Relaxed structures from a DFT study of SnO2 (P42/mnm) with Sb on 4.17% of the Sn sites (1.1×10²¹ cm⁻³); periodic array of neutral dopants, at the undoped r2SCAN lattice

They can include metastable forms, forms that only their symmetry keeps from distorting, and reference structures, such as a clean host or a free molecule. Many lattices were held, and may come from another functional.

A doped cell (48 O, 1 Sb and 23 Sn atoms), relaxed in r2SCAN on the undoped crystal's lattice:
72
Lattice="0 9.5187 0 -9.5187 0 0 4.7593 4.7593 9.6027" pbc="T T T"
Sn -4.76 0 0
Sb 0 0.001 0
O -8.101 1.417 0
O -3.303 1.452 0
O -6.227 3.293 0
O -1.452 3.302 0
Sn -4.759 4.76 0.001
Sn 0 4.759 0
O -8.066 6.216 0.001
O -3.293 6.227 0
O -6.216 8.065 0
O -1.415 8.101 0
O -0.908 0.908 1.546
O -8.61 8.611 1.545
O -5.691 0.924 1.597
Sn -7.135 2.383 1.609
Sn -2.391 2.391 1.595
O -8.594 3.828 1.597
O -3.838 3.838 1.598
O -5.681 5.68 1.599
O -0.925 5.691 1.597
Sn -7.128 7.128 1.596
Sn -2.383 7.136 1.609
O -3.828 8.595 1.597
O -6.213 3.305 3.205
O -1.444 3.289 3.192
Sn -4.759 4.76 3.202
Sn 0 4.759 3.199
O -3.305 6.214 3.205
O 1.444 6.23 3.193
O -6.228 8.074 3.193
O -1.447 8.071 3.195
Sn -4.759 9.519 3.2
Sn 0 9.519 3.212
O -3.289 10.962 3.192
O 1.448 10.966 3.194
Sn -2.379 2.379 4.801
Sn 2.379 2.38 4.801
O -3.832 3.833 4.801
O 0.925 3.833 4.801
O -5.686 5.686 4.801
O -0.925 5.685 4.801
Sn -2.379 7.139 4.802
Sn 2.38 7.139 4.802
O -3.833 8.594 4.801
O 0.927 8.591 4.802
O -5.686 10.444 4.801
O -0.927 10.445 4.802
O -6.207 3.312 6.408
O -1.47 3.314 6.41
Sn -4.759 4.759 6.391
Sn 0 4.759 6.403
O -3.31 6.206 6.409
O 1.468 6.204 6.411
O -6.203 8.048 6.411
O -1.453 8.064 6.398
Sn -4.76 9.518 6.403
Sn 0 9.519 6.402
O -3.316 10.988 6.409
O 1.454 10.973 6.398
O -0.932 5.683 8.006
Sn -2.376 7.143 7.994
Sn 2.367 7.15 8.007
O -3.834 8.588 8.005
O 0.921 8.599 8.006
O -0.921 10.439 8.005
O 3.835 10.451 8.006
Sn -2.369 11.887 8.007
Sn 2.377 11.896 7.994
O 0.932 13.354 8.006
O 3.851 5.668 8.057
O -3.852 13.37 8.058
